Crystal record: MnB2O4F (P32)

The starting structure is that of BiB2O4F (P32), with Bi replaced by Mn.

VASP relaxed the atoms and the lattice in PBE+U, with PBE PAW potentials (B, O, F, Mn_pv), a 520 eV cutoff, Gaussian smearing of 0.05 eV, U = 3.9 eV on Mn d and 4×4×4 k-points along the computed cell's own vectors. r2SCAN was run once at that geometry, with no U, from the same starting spins. The spins are collinear and spin–orbit coupling is left out, so no moment has an orbital part. An atom's moment is the part within a sphere round it, so the atoms' moments needn't add up to the cell's. In a test, such moments on V to Ni lay typically 0.2 to 0.4 μB from measured ordered moments. In a test, a search of spin orders like the one below ended with antiparallel spins for three in four known antiferromagnets, and with parallel ones for seven in eight ferromagnets.

Computing times, on virtual CPUs of a shared Intel Xeon server
Method | k-points | Work | Runs | Total CPU time
PBE+U (VASP) | 4×4×4 | 1 cell of 24 atoms, relaxed | 4 | 1.7 h
r2SCAN (VASP) | 4×4×4 | 1 cell of 24 atoms, fixed geometry | 1 | 48 min
A total includes any relaxation, mostly from another method's geometry, and further runs for band edges, spin states, other properties or references, whose cells and meshes can differ.

The atoms moved far, or the cell changed much in shape, as it relaxed. So its bonds may not be those of the starting structure. The PBE+U formation energy is against the pure elements, each relaxed by the same method but with no U on Mn. It includes the fitted corrections of Wang et al. (2021) that the Materials Project uses: −0.687 eV for each O, −0.462 eV for each F and −1.668 eV for each Mn. In a test on known compounds, such values lay typically 0.05 eV per atom from measured enthalpies, and over 0.18 in one case of ten. It doesn't show whether the crystal is stable against other compounds.

The crystal is trigonal, P32 (No. 145), with a = 6.852 Å, c = 6.342 Å. These and the sites are of the conventional cell, and the computed one has 24 atoms.

Element | Site | Position | Spin moment in PBE+U (μB) | Spin moment in r2SCAN (μB)
B | 3a | 0.5299, 0.2344, 0.1157 | 0.01 | 0.01
B | 3a | 0.2788, 0.3179, 0.3380 | 0.01 | 0.01
O | 3a | 0.3156, 0.1870, 0.1842 | 0.01 | 0.01
O | 3a | 0.5783, 0.0474, 0.1675 | −0.04 | −0.02
O | 3a | 0.7177, 0.4488, 0.2163 | −0.02 | 0.00
O | 3a | 0.0919, 0.1766, 0.4897 | −0.04 | 0.01
F | 3a | 0.2294, 0.4747, 0.2462 | 0.00 | 0.00
Mn | 3a | 0.2838, 0.2034, 0.7183 | 3.92 | 3.79

Net spin moment of the 24-atom cell: PBE+U gives 12.00 μB, r2SCAN gives 12.00 μB
Formation energy: PBE+U gives −2.567 eV/atom
Volume: PBE+U gives 10.74 Å³ per atom

In PBE+U the state given has parallel spins, and a gap at the computed k-points. Its spins started with sizes of 5 μB on Mn. The crystal was first relaxed from a start with parallel spins, and one other pattern of signs was then tried at that geometry. The first state is the one given. The other had antiparallel spins that don't cancel, with a net moment of 4.00 μB for this cell, and lay 5 meV per atom of Mn above it. So small a difference leaves the true order open. The relaxation kept the symmetry of the atoms and their starting spins. Any distortions of under 0.02 Å were then averaged out.